Relaxed structures: YSc2AlN4

Biaxial strain was applied to YSc2AlN4 in the (010) plane. Positive strain is tensile. Indices refer to the conventional cell of the ordered crystal (C2/m). On the hexagonal axes of the simpler crystal in which Al and Y aren't told apart, (010) is of the type {11-20}. The atoms and the rest of the lattice relaxed, so that the only stress is the imposed one.

YSc2AlN4 (C2/m), -1% biaxial strain in the (010) plane, relaxed in r2SCAN (VASP):
{"group": "C2/m", "cell": {"a": 10.475, "b": 3.204, "c": 5.52, "beta": 99.59}, "sites": [["Al", "2b", 0, 0.5, 0], ["N", "4i", 0.1193, 0, 0.893], ["N", "4i", 0.1299, 0.5, 0.3582], ["Sc", "4i", 0.2486, 0, 0.2415], ["Y", "2c", 0, 0, 0.5]]}

YSc2AlN4 (C2/m), -1% biaxial strain in the (010) plane, relaxed in PBEsol (VASP):
{"group": "C2/m", "cell": {"a": 10.418, "b": 3.187, "c": 5.477, "beta": 99.43}, "sites": [["Al", "2b", 0, 0.5, 0], ["N", "4i", 0.1199, 0, 0.8927], ["N", "4i", 0.1305, 0.5, 0.3603], ["Sc", "4i", 0.2498, 0, 0.2427], ["Y", "2c", 0, 0, 0.5]]}

YSc2AlN4 (C2/m), +1% biaxial strain in the (010) plane, relaxed in r2SCAN (VASP):
{"group": "C2/m", "cell": {"a": 10.687, "b": 3.173, "c": 5.632, "beta": 99.59}, "sites": [["Al", "2b", 0, 0.5, 0], ["N", "4i", 0.1183, 0, 0.8934], ["N", "4i", 0.1308, 0.5, 0.3604], ["Sc", "4i", 0.2468, 0, 0.2408], ["Y", "2c", 0, 0, 0.5]]}

YSc2AlN4 (C2/m), +1% biaxial strain in the (010) plane, relaxed in PBEsol (VASP):
{"group": "C2/m", "cell": {"a": 10.629, "b": 3.155, "c": 5.588, "beta": 99.43}, "sites": [["Al", "2b", 0, 0.5, 0], ["N", "4i", 0.119, 0, 0.8929], ["N", "4i", 0.1314, 0.5, 0.3626], ["Sc", "4i", 0.2482, 0, 0.2421], ["Y", "2c", 0, 0, 0.5]]}

YSc2AlN4 (C2/m), +2% biaxial strain in the (010) plane, relaxed in r2SCAN (VASP):
{"group": "C2/m", "cell": {"a": 10.792, "b": 3.159, "c": 5.688, "beta": 99.59}, "sites": [["Al", "2b", 0, 0.5, 0], ["N", "4i", 0.1177, 0, 0.8938], ["N", "4i", 0.1312, 0.5, 0.3616], ["Sc", "4i", 0.2458, 0, 0.2404], ["Y", "2c", 0, 0, 0.5]]}

YSc2AlN4 (C2/m), +2% biaxial strain in the (010) plane, relaxed in PBEsol (VASP):
{"group": "C2/m", "cell": {"a": 10.734, "b": 3.141, "c": 5.643, "beta": 99.43}, "sites": [["Al", "2b", 0, 0.5, 0], ["N", "4i", 0.1185, 0, 0.8932], ["N", "4i", 0.1318, 0.5, 0.3638], ["Sc", "4i", 0.2473, 0, 0.2418], ["Y", "2c", 0, 0, 0.5]]}

YSc2AlN4 (C2/m), +2% biaxial strain in the (010) plane, other dimensions held, relaxed in r2SCAN (VASP):
{"group": "C2/m", "cell": {"a": 10.792, "b": 3.188, "c": 5.688, "beta": 99.59}, "sites": [["Al", "2b", 0, 0.5, 0], ["N", "4i", 0.1182, 0, 0.8936], ["N", "4i", 0.1307, 0.5, 0.3607], ["Sc", "4i", 0.2455, 0, 0.2401], ["Y", "2c", 0, 0, 0.5]]}

YSc2AlN4 (C2/m), +2% biaxial strain in the (010) plane, other dimensions held, relaxed in PBEsol (VASP):
{"group": "C2/m", "cell": {"a": 10.734, "b": 3.171, "c": 5.643, "beta": 99.43}, "sites": [["Al", "2b", 0, 0.5, 0], ["N", "4i", 0.1189, 0, 0.893], ["N", "4i", 0.1314, 0.5, 0.3631], ["Sc", "4i", 0.247, 0, 0.2416], ["Y", "2c", 0, 0, 0.5]]}
